Relaxed structures: VMo2NbO8

Biaxial strain was applied to VMo2NbO8 in the (100) plane. Positive strain is tensile. Indices refer to the conventional cell of the ordered crystal (P2/m). The atoms and the rest of the lattice relaxed, so that the only stress is the imposed one.

VMo2NbO8 (P2/m), relaxed in PBEsol (VASP):
{"group": "P2/m", "cell": {"a": 4.819, "b": 2.771, "c": 9.63, "beta": 90.63}, "sites": [["Mo", "2n", 0.4946, 0.5, 0.2386], ["Nb", "1c", 0, 0, 0.5], ["O", "2m", 0.2843, 0, 0.8624], ["O", "2m", 0.2892, 0, 0.352], ["O", "2n", 0.2009, 0.5, 0.1002], ["O", "2n", 0.2191, 0.5, 0.6108], ["V", "1a", 0, 0, 0]]}

VMo2NbO8 (P2/m), -0.5% biaxial strain in the (100) plane, relaxed in r2SCAN (VASP):
{"group": "P2/m", "cell": {"a": 4.854, "b": 2.784, "c": 9.595, "beta": 90.63}, "sites": [["Mo", "2n", 0.4939, 0.5, 0.238], ["Nb", "1c", 0, 0, 0.5], ["O", "2m", 0.285, 0, 0.8633], ["O", "2m", 0.2913, 0, 0.3537], ["O", "2n", 0.199, 0.5, 0.1014], ["O", "2n", 0.2171, 0.5, 0.6116], ["V", "1a", 0, 0, 0]]}

VMo2NbO8 (P2/m), -0.5% biaxial strain in the (100) plane, relaxed in PBEsol (VASP):
{"group": "P2/m", "cell": {"a": 4.847, "b": 2.757, "c": 9.582, "beta": 90.63}, "sites": [["Mo", "2n", 0.4946, 0.5, 0.2386], ["Nb", "1c", 0, 0, 0.5], ["O", "2m", 0.286, 0, 0.8637], ["O", "2m", 0.2907, 0, 0.3531], ["O", "2n", 0.1991, 0.5, 0.1013], ["O", "2n", 0.2179, 0.5, 0.6121], ["V", "1a", 0, 0, 0]]}

VMo2NbO8 (P2/m), +0.5% biaxial strain in the (100) plane, relaxed in r2SCAN (VASP):
{"group": "P2/m", "cell": {"a": 4.797, "b": 2.812, "c": 9.692, "beta": 90.64}, "sites": [["Mo", "2n", 0.4938, 0.5, 0.238], ["Nb", "1c", 0, 0, 0.5], ["O", "2m", 0.2814, 0, 0.8605], ["O", "2m", 0.2881, 0, 0.3515], ["O", "2n", 0.2027, 0.5, 0.0992], ["O", "2n", 0.2195, 0.5, 0.6086], ["V", "1a", 0, 0, 0]]}

VMo2NbO8 (P2/m), +0.5% biaxial strain in the (100) plane, relaxed in PBEsol (VASP):
{"group": "P2/m", "cell": {"a": 4.79, "b": 2.785, "c": 9.678, "beta": 90.63}, "sites": [["Mo", "2n", 0.4945, 0.5, 0.2387], ["Nb", "1c", 0, 0, 0.5], ["O", "2m", 0.2827, 0, 0.8611], ["O", "2m", 0.2874, 0, 0.3509], ["O", "2n", 0.2025, 0.5, 0.0991], ["O", "2n", 0.2205, 0.5, 0.6094], ["V", "1a", 0, 0, 0]]}

VMo2NbO8 (P2/m), +1% biaxial strain in the (100) plane, relaxed in r2SCAN (VASP):
{"group": "P2/m", "cell": {"a": 4.768, "b": 2.826, "c": 9.74, "beta": 90.64}, "sites": [["Mo", "2n", 0.4938, 0.5, 0.238], ["Nb", "1c", 0, 0, 0.5], ["O", "2m", 0.2797, 0, 0.8593], ["O", "2m", 0.2867, 0, 0.3505], ["O", "2n", 0.2045, 0.5, 0.0982], ["O", "2n", 0.2204, 0.5, 0.6072], ["V", "1a", 0, 0, 0]]}

VMo2NbO8 (P2/m), +1% biaxial strain in the (100) plane, relaxed in PBEsol (VASP):
{"group": "P2/m", "cell": {"a": 4.76, "b": 2.799, "c": 9.726, "beta": 90.64}, "sites": [["Mo", "2n", 0.4945, 0.5, 0.2387], ["Nb", "1c", 0, 0, 0.5], ["O", "2m", 0.2812, 0, 0.8599], ["O", "2m", 0.2859, 0, 0.3499], ["O", "2n", 0.204, 0.5, 0.0982], ["O", "2n", 0.2217, 0.5, 0.6082], ["V", "1a", 0, 0, 0]]}

VMo2NbO8 (P2/m), +1% biaxial strain in the (100) plane, other dimensions held, relaxed in r2SCAN (VASP):
{"group": "P2/m", "cell": {"a": 4.826, "b": 2.826, "c": 9.74, "beta": 90.63}, "sites": [["Mo", "2n", 0.4931, 0.5, 0.2378], ["Nb", "1c", 0, 0, 0.5], ["O", "2m", 0.2818, 0, 0.8601], ["O", "2m", 0.29, 0, 0.3519], ["O", "2n", 0.2035, 0.5, 0.0994], ["O", "2n", 0.2167, 0.5, 0.6083], ["V", "1a", 0, 0, 0]]}

VMo2NbO8 (P2/m), +1% biaxial strain in the (100) plane, other dimensions held, relaxed in PBEsol (VASP):
{"group": "P2/m", "cell": {"a": 4.819, "b": 2.799, "c": 9.726, "beta": 90.63}, "sites": [["Mo", "2n", 0.4942, 0.5, 0.2387], ["Nb", "1c", 0, 0, 0.5], ["O", "2m", 0.2838, 0, 0.8609], ["O", "2m", 0.2885, 0, 0.351], ["O", "2n", 0.2024, 0.5, 0.0993], ["O", "2n", 0.219, 0.5, 0.6094], ["V", "1a", 0, 0, 0]]}
